Relaxed structures: Nb2AsP

A uniaxial stress strained Nb2AsP along [001]. Positive strain is tensile. Indices refer to the conventional cell of the ordered crystal (Pc). On the tetragonal axes of the simpler crystal in which As and P aren't told apart, [001] is of the type <111>. The atoms and the rest of the lattice relaxed, so that the only stress is the imposed one.

Nb2AsP (Pc), -0.75% uniaxial strain along [001], relaxed in PBEsol:
{"group": "Pc", "cell": {"a": 4.787, "b": 4.789, "c": 6.156, "beta": 112.51}, "sites": [["As", "2a", 0.0853, 0.3783, 0.6664], ["Nb", "2a", 0.5066, 0.3698, 0.5012], ["Nb", "2a", 0.9946, 0.119, 0.0007], ["P", "2a", 0.5787, 0.1262, 0.1623]]}

Nb2AsP (Pc), +0.75% uniaxial strain along [001], relaxed in PBEsol:
{"group": "Pc", "cell": {"a": 4.775, "b": 4.772, "c": 6.25, "beta": 112.77}, "sites": [["As", "2a", 0.0866, 0.3764, 0.6673], ["Nb", "2a", 0.5052, 0.3681, 0.5005], ["Nb", "2a", 0.9935, 0.1209, 0.9996], ["P", "2a", 0.5799, 0.1278, 0.163]]}

Nb2AsP (Pc), +1.5% uniaxial strain along [001], relaxed in PBEsol:
{"group": "Pc", "cell": {"a": 4.77, "b": 4.764, "c": 6.296, "beta": 112.88}, "sites": [["As", "2a", 0.0872, 0.3756, 0.6678], ["Nb", "2a", 0.5047, 0.3673, 0.5002], ["Nb", "2a", 0.993, 0.1217, 0.9991], ["P", "2a", 0.5803, 0.1285, 0.1634]]}

Nb2AsP (Pc), +1.5% uniaxial strain along [001], other dimensions held, relaxed in PBEsol:
{"group": "Pc", "cell": {"a": 4.791, "b": 4.781, "c": 6.296, "beta": 112.96}, "sites": [["As", "2a", 0.087, 0.3757, 0.6675], ["Nb", "2a", 0.5049, 0.3673, 0.5004], ["Nb", "2a", 0.9931, 0.1216, 0.9993], ["P", "2a", 0.5803, 0.1283, 0.1633]]}
